Relaxed structures: TiCuAl4

One point defect at a time was put into TiCuAl4: Cu vacancy; Al-on-Cu antisite; N interstitial. The perfect cell has 24 atoms. Its lattice was held, and the atoms relaxed.

TiCuAl4 (I4/mmm), relaxed in r2SCAN (VASP):
{"group": "I4/mmm", "cell": {"a": 6.361, "c": 5.475}, "sites": [["Al", "8f", 0.25, 0.25, 0.25], ["Cu", "2a", 0, 0, 0], ["Ti", "2b", 0, 0, 0.5]]}

A neutral Cu vacancy in TiCuAl4 (I4/mmm), 24-atom cell, relaxed in r2SCAN (VASP):
{"group": "I4/mmm", "cell": {"a": 8.996, "c": 10.951}, "sites": [["Al", "16n", 0, 0.2496, 0.3761], ["Al", "16n", 0, 0.2498, 0.1251], ["Cu", "2b", 0, 0, 0.5], ["Cu", "4d", 0, 0.5, 0.25], ["Ti", "4c", 0, 0.5, 0], ["Ti", "4e", 0, 0, 0.2499]]}

A neutral Cu vacancy in TiCuAl4 (I4/mmm), 24-atom cell, relaxed in PBEsol (VASP):
{"group": "I4/mmm", "cell": {"a": 8.938, "c": 10.955}, "sites": [["Al", "16n", 0, 0.2483, 0.1247], ["Al", "16n", 0, 0.2499, 0.3759], ["Cu", "2b", 0, 0, 0.5], ["Cu", "4d", 0, 0.5, 0.25], ["Ti", "4c", 0, 0.5, 0], ["Ti", "4e", 0, 0, 0.2513]]}

A neutral Al-on-Cu antisite in TiCuAl4 (I4/mmm), 24-atom cell, relaxed in r2SCAN (VASP):
{"group": "I4/mmm", "cell": {"a": 8.996, "c": 10.951}, "sites": [["Al", "2a", 0, 0, 0], ["Al", "16n", 0, 0.2482, 0.3757], ["Al", "16n", 0, 0.2567, 0.1286], ["Cu", "2b", 0, 0, 0.5], ["Cu", "4d", 0, 0.5, 0.25], ["Ti", "4c", 0, 0.5, 0], ["Ti", "4e", 0, 0, 0.2444]]}

A neutral Al-on-Cu antisite in TiCuAl4 (I4/mmm), 24-atom cell, relaxed in PBEsol (VASP):
{"group": "I4/mmm", "cell": {"a": 8.938, "c": 10.955}, "sites": [["Al", "2a", 0, 0, 0], ["Al", "16n", 0, 0.2483, 0.3757], ["Al", "16n", 0, 0.2569, 0.1287], ["Cu", "2b", 0, 0, 0.5], ["Cu", "4d", 0, 0.5, 0.25], ["Ti", "4c", 0, 0.5, 0], ["Ti", "4e", 0, 0, 0.2443]]}

A neutral N interstitial in TiCuAl4 (I4/mmm), 24-atom cell, relaxed in r2SCAN (VASP):
25
Lattice="-6.3611 0 -5.4754 6.3611 0 -5.4754 0 -6.3611 5.4754" pbc="T T T"
Al -1.168 -1.73 -6.849
Al 1.507 -1.187 -6.738
Ti 2.807 -3.423 -5.319
Al -2.558 -0.389 -5.083
Ti -2.794 -3.205 -4.942
N 1.176 -4.515 -4.688
Al -0.011 -3.015 -4.553
Al 4.682 -1.676 -4.025
Al -4.872 -1.596 -4.044
Al 2.059 -1.185 -3.962
Al 2.444 -5.342 -3.436
Ti -0.119 -5.815 -3.27
Ti -0.307 -0.532 -2.947
Cu -3.845 -3.229 -2.426
Cu 3.453 -3.24 -2.408
Al -2.636 -5.383 -2.123
Al -1.144 -3.085 -1.791
Al 1.798 -1.777 -1.28
Al 4.578 -5.26 -1.068
Al 1.713 -4.596 -1.058
Al -5.192 -5.375 -0.967
Cu -0.518 -5.588 -0.583
Cu -0.361 -0.931 -0.4
Al 1.401 -4.895 1.563
Al -1.391 -4.556 1.579

A neutral N interstitial in TiCuAl4 (I4/mmm), 24-atom cell, relaxed in PBEsol (VASP):
25
Lattice="-6.3205 0 -5.4777 6.3205 0 -5.4777 0 -6.3205 5.4777" pbc="T T T"
Al -1.011 -1.816 -6.858
Al 1.702 -1.044 -6.826
Ti 2.722 -3.423 -5.282
Al -2.45 -0.444 -5.068
Ti -2.76 -3.194 -4.926
N 1.167 -4.536 -4.621
Al -0.026 -3 -4.44
Al -4.913 -1.67 -4.056
Al 4.617 -1.614 -4.031
Al 1.99 -1.159 -4.011
Al 2.517 -5.378 -3.366
Ti -0.09 -5.73 -3.325
Ti -0.372 -0.514 -2.956
Cu -3.872 -3.276 -2.385
Cu 3.468 -3.232 -2.384
Al -2.637 -5.448 -2.134
Al -1.217 -3.067 -1.762
Al 1.935 -1.582 -1.283
Al 1.615 -4.384 -1.102
Al 4.381 -5.385 -0.97
Al -5.315 -5.198 -1.02
Cu -0.451 -5.643 -0.619
Cu -0.322 -0.953 -0.418
Al 1.373 -4.856 1.506
Al -1.354 -4.462 1.489
